Relaxed structures: HfTiSi4

One point defect at a time was put into HfTiSi4: Si vacancy (14-fold site); Ti vacancy; Hf vacancy. The perfect cell has 36 atoms. Its lattice was held, and the atoms relaxed.

A neutral Si vacancy (14-fold site) in HfTiSi4 (F222), 36-atom cell, relaxed in PBEsol:
35
Lattice="0 -8.3759 0 -7.3359 0 4.3415 -7.3359 0 -4.3415" pbc="T T T"
Hf -7.323 -4.195 -4.32
Si -7.325 -1.331 -4.316
Ti -8.603 -6.284 -2.171
Si -6.113 -5.232 -2.171
Si -8.557 -3.428 -2.168
Ti -6.113 -2.167 -2.171
Si -8.515 -0.751 -2.191
Si -3.711 -0.751 -2.151
Si -11.03 -7.619 -2.148
Hf -7.279 -8.315 -0.075
Si -9.781 -7.023 0
Si -4.848 -7.006 0.046
Si -12.225 -5.536 0.016
Si -7.337 -5.536 -0.016
Si -2.445 -5.527 0
Hf -9.781 -4.192 0
Hf -4.904 -4.195 -0.022
Si -12.221 -2.827 -0.007
Si -7.341 -2.827 0.007
Si -2.445 -2.848 0
Si -9.781 -1.329 0
Si -4.902 -1.331 -0.025
Hf -2.445 -0.004 0
Hf -12.283 -8.315 0.075
Si -8.532 -7.619 2.148
Ti -10.96 -6.284 2.171
Ti -6.113 -6.257 2.171
Si -8.545 -4.935 2.178
Si -3.682 -4.935 2.163
Si -11.005 -3.428 2.168
Si -6.113 -3.405 2.171
Ti -8.56 -2.075 2.176
Ti -3.667 -2.075 2.166
Si -6.113 -0.759 2.171
Si -7.379 -7.006 4.295

A neutral Hf vacancy in HfTiSi4 (F222), 36-atom cell, relaxed in PBEsol:
{"group": "C222", "cell": {"a": 8.683, "b": 14.672, "c": 8.376}, "sites": [["Hf", "2a", 0, 0, 0], ["Hf", "4g", 0, 0.3334, 0], ["Hf", "4h", 0, 0.1657, 0.5], ["Si", "4i", 0, 0, 0.3403], ["Si", "4j", 0, 0.5, 0.159], ["Si", "4k", 0.25, 0.25, 0.092], ["Si", "4k", 0.25, 0.25, 0.4096], ["Si", "8l", 0.0011, 0.3355, 0.3406], ["Si", "8l", 0.0018, 0.1674, 0.8364], ["Si", "8l", 0.2363, 0.4248, 0.5771], ["Si", "8l", 0.2499, 0.0831, 0.9015], ["Ti", "4k", 0.25, 0.25, 0.7443], ["Ti", "8l", 0.2477, 0.0834, 0.2454]]}
